Relaxed structures: TiGeO4

Biaxial strain was applied to TiGeO4 in the (001) plane. Positive strain is tensile. Indices refer to the conventional cell of the ordered crystal (Cmmm). The atoms and the rest of the lattice relaxed, so that the only stress is the imposed one.

TiGeO4 (Cmmm), relaxed in optB88-vdW (CP2K):
{"group": "Cmmm", "cell": {"a": 6.47, "b": 6.488, "c": 2.936}, "sites": [["Ge", "2b", 0, 0.5, 0], ["O", "4g", 0.1975, 0, 0], ["O", "4j", 0, 0.3086, 0.5], ["Ti", "2d", 0, 0, 0.5]]}

TiGeO4 (Cmmm), -1.6% biaxial strain in the (001) plane, relaxed in PBE (VASP):
{"group": "Cmmm", "cell": {"a": 6.374, "b": 6.401, "c": 2.949}, "sites": [["Ge", "2b", 0, 0.5, 0], ["O", "4g", 0.1993, 0, 0], ["O", "4j", 0, 0.3086, 0.5], ["Ti", "2d", 0, 0, 0.5]]}

TiGeO4 (Cmmm), -1.6% biaxial strain in the (001) plane, relaxed in optB88-vdW (CP2K):
{"group": "Cmmm", "cell": {"a": 6.367, "b": 6.384, "c": 2.965}, "sites": [["Ge", "2b", 0, 0.5, 0], ["O", "4g", 0.1986, 0, 0], ["O", "4j", 0, 0.3077, 0.5], ["Ti", "2d", 0, 0, 0.5]]}

TiGeO4 (Cmmm), -0.8% biaxial strain in the (001) plane, relaxed in PBE (VASP):
{"group": "Cmmm", "cell": {"a": 6.426, "b": 6.453, "c": 2.934}, "sites": [["Ge", "2b", 0, 0.5, 0], ["O", "4g", 0.1988, 0, 0], ["O", "4j", 0, 0.309, 0.5], ["Ti", "2d", 0, 0, 0.5]]}

TiGeO4 (Cmmm), -0.8% biaxial strain in the (001) plane, relaxed in optB88-vdW (CP2K):
{"group": "Cmmm", "cell": {"a": 6.418, "b": 6.436, "c": 2.95}, "sites": [["Ge", "2b", 0, 0.5, 0], ["O", "4g", 0.1979, 0, 0], ["O", "4j", 0, 0.3082, 0.5], ["Ti", "2d", 0, 0, 0.5]]}

TiGeO4 (Cmmm), +0.8% biaxial strain in the (001) plane, relaxed in PBE (VASP):
{"group": "Cmmm", "cell": {"a": 6.53, "b": 6.557, "c": 2.907}, "sites": [["Ge", "2b", 0, 0.5, 0], ["O", "4g", 0.1977, 0, 0], ["O", "4j", 0, 0.3102, 0.5], ["Ti", "2d", 0, 0, 0.5]]}

TiGeO4 (Cmmm), +0.8% biaxial strain in the (001) plane, relaxed in optB88-vdW (CP2K):
{"group": "Cmmm", "cell": {"a": 6.522, "b": 6.54, "c": 2.923}, "sites": [["Ge", "2b", 0, 0.5, 0], ["O", "4g", 0.1967, 0, 0], ["O", "4j", 0, 0.3092, 0.5], ["Ti", "2d", 0, 0, 0.5]]}

TiGeO4 (Cmmm), +1.6% biaxial strain in the (001) plane, relaxed in PBE (VASP):
{"group": "Cmmm", "cell": {"a": 6.581, "b": 6.609, "c": 2.895}, "sites": [["Ge", "2b", 0, 0.5, 0], ["O", "4g", 0.1969, 0, 0], ["O", "4j", 0, 0.311, 0.5], ["Ti", "2d", 0, 0, 0.5]]}

TiGeO4 (Cmmm), +1.6% biaxial strain in the (001) plane, relaxed in optB88-vdW (CP2K):
{"group": "Cmmm", "cell": {"a": 6.574, "b": 6.592, "c": 2.911}, "sites": [["Ge", "2b", 0, 0.5, 0], ["O", "4g", 0.196, 0, 0], ["O", "4j", 0, 0.3098, 0.5], ["Ti", "2d", 0, 0, 0.5]]}

TiGeO4 (Cmmm), +1.6% biaxial strain in the (001) plane, other dimensions held, relaxed in PBE (VASP):
{"group": "Cmmm", "cell": {"a": 6.581, "b": 6.609, "c": 2.92}, "sites": [["Ge", "2b", 0, 0.5, 0], ["O", "4g", 0.1965, 0, 0], ["O", "4j", 0, 0.3111, 0.5], ["Ti", "2d", 0, 0, 0.5]]}

TiGeO4 (Cmmm), +1.6% biaxial strain in the (001) plane, other dimensions held, relaxed in optB88-vdW (CP2K):
{"group": "Cmmm", "cell": {"a": 6.574, "b": 6.592, "c": 2.936}, "sites": [["Ge", "2b", 0, 0.5, 0], ["O", "4g", 0.1956, 0, 0], ["O", "4j", 0, 0.3099, 0.5], ["Ti", "2d", 0, 0, 0.5]]}
